Computed properties of Au6CdPb (Pmm2)

This crystal was modelled from Au6InBi (Pmm2) by replacing In by Ga, then replacing Ga by Cd, then replacing Bi by Pb.

Our DFT code relaxed the cell in PBEsol, with our DFT code's soft PAW datasets, plane waves to 420 eV, Gaussian smearing of 0.1 eV. A copy was also relaxed with the hybrid HSE06 (our DFT code), the machine-learned potential PET-OMat-S and r2SCAN (our DFT code).

Computing times, on virtual CPUs of a shared AMD EPYC server
Method | k-points | One run
PBEsol (our DFT code) | 8×6×7 | 85 s on 1 CPU
MS-PBEl (VASP) | 8×6×7 | not given
r2SCAN (our DFT code) | 8×6×7 | 94 s on 1 CPU
HSE06 (our DFT code) | 7×5×6 | 83 s on 6 CPUs
PET-OMat-S | n/a | under 1 s on 1 CPU
One run is the wall time to compute the 8-atom cell from scratch, at fixed geometry with those k-points, plus any analysis of its bands, orbitals and charges, which differs between methods.

HSE06 tends to make a metal's bands too wide and its moments too large, so a GGA is often nearer to measurement. The density of states is a broadened average over interpolated bands, and can be 20% or more from the value at the Fermi level itself.

The crystal is orthorhombic, Pmm2 (No. 25), with a = 4.764 Å, b = 5.991 Å, c = 5.202 Å. Its sites are Cd 1b (0, 1/2, 0.057); Au 1a (0, 0, 0.009), 1d (1/2, 1/2, 0.381), 2g (0, 0.261, 0.549), 2h (1/2, 0.262, 0.880); Pb 1c (1/2, 0, 0.373).

At 0 K, PBEsol finds no imaginary vibration at the zone centre, though r2SCAN finds it unstable against strain.

Formation energy (eV/atom): PBEsol gives −0.041, HSE06 gives −0.051, PET-OMat-S gives −0.059, r2SCAN gives −0.055
Volume per atom (Å³): PBEsol gives 18.56, HSE06 gives 19.30, PET-OMat-S gives 20.08, r2SCAN gives 19.35
Bulk modulus (GPa): PBEsol gives 115, HSE06 gives 87
Density of states at E_F (states/eV per atom): PBEsol gives 0.35, HSE06 gives 0.30, r2SCAN gives 0.34
Shear modulus (GPa): PBEsol gives 14, HSE06 gives 15
Debye temperature from elasticity (K): PBEsol gives 115, HSE06 gives 120
Highest phonon at Γ (cm⁻¹): PBEsol gives 142, HSE06 gives 141, PET-OMat-S gives 130, r2SCAN gives 142

It has no band gap in PBEsol. It has none in HSE06 either.